Crystal record: Nb3V3GaGe (R3)

Nb3V3GaGe was modelled from Ta3V3GaGe (R3; itself made from V6AlGe by substitution) by replacing Ta by Nb.

Method
The geometry is from PBEsol (VASP, 500 eV cutoff) under symmetry constraints. Single-point runs followed with r2SCAN (GPAW). Values from the machine-learned potential PET-OMAD-S and PBE (GPAW) follow a separate relaxation.

Computing times, on virtual CPUs of a shared server
Method | k-points | One run
PBEsol (VASP) | 7×7×7 | not given
PBE (GPAW) | 7×7×7 | 3.6 min on 2 CPUs
r2SCAN (GPAW) | 7×7×7 | 2.9 min on 8 CPUs
PET-OMAD-S | n/a | under 1 s on 1 CPU
One run is the wall time to compute the 8-atom cell from scratch, at fixed geometry with those k-points, plus any analysis of its bands, orbitals and charges, which differs between methods.

The density of states is a broadened average over interpolated bands, and can be 20% or more from the value at the Fermi level itself.

Structure
The crystal is trigonal (R3). Its primitive cell in extended XYZ format, in Å:
8
Lattice="0 -2.8459 4.0228 -3.4839 -2.8459 -2.0114 3.4839 -2.8459 -2.0114" pbc="T T T"
V 0.882 -4.961 2.526
V -2.628 -4.961 -0.499
V 1.746 -4.961 -2.026
Ga 0 -4.23 0
Ge 0 -0.044 0
Nb -0.876 -3.575 -2.514
Nb 2.615 -3.575 0.499
Nb -1.739 -3.575 2.015

Stability
At 0 K, PET-OMAD-S finds no imaginary vibration in a supercell of 64 atoms.

Properties
Formation energy (eV/atom): PBEsol gives −0.243, PET-OMAD-S gives −0.243, PBE gives −0.210
Volume per atom (Å³): PBEsol gives 14.96, PET-OMAD-S gives 14.94, PBE gives 15.54
Bulk modulus (GPa): PET-OMAD-S gives 157
Density of states at E_F (states/eV per atom): PBEsol gives 1.57, r2SCAN gives 1.44, PBE gives 1.65

It has no band gap in PBEsol, and the states at the Fermi level are mainly V d and Nb d.